Computed properties of MgPdCuGe (F-43m)

This crystal was derived from MgPdCuSi (F-43m) by replacing Si by Ge.

Method
r2SCAN: meta-GGA DFT (VASP), gave the structure
HSE06: hybrid DFT (VASP), at the r2SCAN geometry
PBEsol: plane-wave DFT (VASP), relaxed for itself
MACE-MPA-0: machine-learned potential, relaxed for itself

Computing times, on virtual CPUs of a shared Intel Xeon server
Method | k-points | One run
r2SCAN (VASP) | 11×11×11 | not given
r2SCAN (GPAW) | 11×11×11 | 1.7 min on 2 CPUs
PBEsol (VASP) | 11×11×11 | not given
SCAN (GPAW) | 11×11×11 | 2.9 min on 2 CPUs
HSE06 (VASP) | 10×10×10 | not given
HSEsol (VASP) | 10×10×10 | not given
MACE-MPA-0 | n/a | under 1 s on 1 CPU
One run is the wall time to compute the 4-atom cell from scratch, at fixed geometry with those k-points, plus any analysis of its bands, orbitals and charges, which differs between methods. HSE06 (VASP) takes its exact exchange from every second k-point along each axis. HSEsol (VASP) takes its exact exchange from every second k-point along each axis.

A machine-learned potential finds that this structure, once disturbed, distorts and gains at least 14 meV per atom. The Fermi velocity is from interpolated bands, which at times puts it 10 to 20% too low. HSE06 tends to make a metal's bands too wide and its moments too large, so a GGA is often nearer to measurement. The density of states is a broadened average over interpolated bands, and can be 20% or more from the value at the Fermi level itself.

Properties
Property | Method and value
Formation energy (eV/atom) | r2SCAN gives −0.306, PBEsol gives −0.343, MACE-MPA-0 gives −0.331
Volume per atom (Å³) | r2SCAN gives 14.63, PBEsol gives 14.53, MACE-MPA-0 gives 15.18
Bulk modulus (GPa) | PBEsol gives 113
Density of states at E_F (states/eV per atom) | r2SCAN gives 0.27, HSE06 gives 0.22, PBEsol gives 0.28
Shear modulus (GPa) | PBEsol gives 19
Highest phonon at Γ (cm⁻¹) | PBEsol gives 274, MACE-MPA-0 gives 243
Mean Fermi velocity (10⁵ m/s) | r2SCAN gives 9.6, HSE06 gives 11.7, PBEsol gives 8.9

It has no band gap in r2SCAN. It has none in HSE06 or HSEsol either. GAM in the program VASP disagrees on the shear modulus, giving 41 GPa.

Stability
At 0 K, PBEsol finds no imaginary vibration at the zone centre, though MACE-MPA-0 finds almost no stiffness against one strain.

Structure
Cubic, F-43m (No. 216), with a = 6.163 Å
Mg 4a (0, 0, 0)
Ge 4b (0, 0, 1/2)
Cu 4d (1/4, 1/4, 3/4)
Pd 4c (1/4, 1/4, 1/4)